Orthorhombic SrCaCdP2 from first principles

SrCaCdP2 was built from SrCaMgP2 (Cmc21) by replacing Mg by Cd.

How was it computed?
The geometry is from r2SCAN (VASP, 450 eV cutoff) under symmetry constraints. Single-point runs followed with the hybrid HSE06 (VASP). Values from PBEsol (VASP) follow a separate relaxation.

Computing times, on virtual CPUs of a shared Intel Xeon server
Method | k-points | One run
r2SCAN (VASP) | 6×4×6 | 3.7 min on 4 CPUs
PBEsol (VASP) | 6×4×6 | 4.4 min on 1 CPU
r2SCAN+rVV10 (VASP) | 6×4×6 | 9.2 min on 2 CPUs
HSE06 (VASP) | 4×2×4 | 4.4 min on 16 CPUs
One run is the wall time to compute the 10-atom cell from scratch, at fixed geometry with those k-points, plus any analysis of its bands, orbitals and charges, which differs between methods.

The formation energy's elemental references include orthorhombic P.

What does the calculation predict?
Property | r2SCAN | HSE06 | PBEsol
Band gap (eV) | 1.45 | 1.82 | 0.98
Formation energy (eV/atom) | −1.108 | n/a | −0.960
Volume per atom (Å³) | 25.08 | n/a | 24.18
Bulk modulus (GPa) | 50 | n/a | 51
Harmonic-mean electron mass (m_e) | 0.380 | n/a | 0.355
Harmonic-mean hole mass (m_e) | 0.38 | n/a | 0.31

In r2SCAN the gap is indirect; the valence edge is mainly P p.

What is known of its stability?
At 0 K, PBEsol finds no imaginary vibration at the zone centre.

Where are the atoms?
{"space_group": "Cmc21 (No. 36)", "abc_angstrom": [4.276, 16.783, 6.99], "angles": [90, 90, 90], "sites": [["Cd", "4a", 0, 0.5972, 0.3392], ["P", "4a", 0, 0.1725, 0.4471], ["P", "4a", 0, 0.4416, 0.4654], ["Ca", "4a", 0, 0.0303, 0.6747], ["Sr", "4a", 0, 0.1994, 0.997]]}

Sr has 5 P at 3.05 to 3.20 Å; Ca has 5 P at 2.87 to 2.99 Å; Cd has 4 P at 2.60 to 2.76 Å.